Trigonal Sr8RuPtO12 from first principles

Sr8RuPtO12 was built from Sr4IrO6 (R-3c) by replacing 50% of the Ir by Ru in an ordered pattern, then replacing Ir by Pt.

The geometry is from r2SCAN (VASP, 520 eV cutoff) under symmetry constraints. Single-point runs followed with the hybrid HSE06 (VASP). Values from PBEsol (VASP) and the machine-learned potential MACE-MPA-0 follow a separate relaxation.

Computing times, on virtual CPUs of a shared Intel Xeon server
Method | k-points | One run
r2SCAN (VASP) | 4×4×4 | not given
r2SCAN (GPAW) | 4×4×4 | 44 min on 8 CPUs
PBEsol (VASP) | 4×4×4 | not given
MS0 (VASP) | 4×4×4 | not given
HSE06 (VASP) | 3×3×3 | not given
MACE-MPA-0 | n/a | 1 s on 1 CPU
PBEsol+DMFT (w2dynamics) | 6×6×6 | not given
One run is the wall time to compute the 22-atom cell from scratch, at fixed geometry with those k-points, plus any analysis of its bands, orbitals and charges, which differs between methods. DMFT's k-points and times are for primitive cells, which can have fewer atoms, and one run covers its bands and all the iterations of its loop.

Spin-orbit coupling is left out of the properties listed below, though the crystal holds Pt. The spins were started parallel, and another order may lie lower.

Trigonal, R-3 (No. 148, hexagonal axes), with a = 9.786 Å, c = 11.865 Å
O 18f (0.0264, 0.1848, 0.3995), 18f (0.1848, 0.0281, 0.0977)
Sr 6c (0, 0, 0.2476), 18f (0.0012, 0.3666, 0.2499)
Ru 3a (0, 0, 0)
Pt 3b (0, 0, 1/2)

Property | Method and value
Band gap (eV) | r2SCAN gives 0.60, HSE06 gives 2.01, PBEsol gives 0.07
Formation energy (eV/atom) | r2SCAN gives −2.570, PBEsol gives −2.402, MACE-MPA-0 gives −2.430
Spin moment per atom (μB) | r2SCAN gives 0.09, HSE06 gives 0.09, PBEsol gives 0.09
Volume per atom (Å³) | r2SCAN gives 14.91, PBEsol gives 14.57, MACE-MPA-0 gives 15.32
Bulk modulus (GPa) | MACE-MPA-0 gives 92
Harmonic-mean hole mass (m_e) | r2SCAN gives 2.54

In r2SCAN the valence edge is mainly Ru d and O p; the conduction edge is mainly Ru d. Dynamical mean-field theory (PBEsol+DMFT in w2dynamics; U = 4.8 eV and J = 0.62 eV on Ru d; a static U of 8 eV on O p) describes the paramagnet at 600 K. Such results depend on U and J, and a gap is typically 0.6 eV off. The paramagnet is an insulator, whose states are 74% Ru d just below the gap and 79% just above. It has a gap of about 0.5 eV and unscreened d moments of up to 1.7 μB.

At 0 K, MACE-MPA-0 finds no imaginary vibration at the zone centre.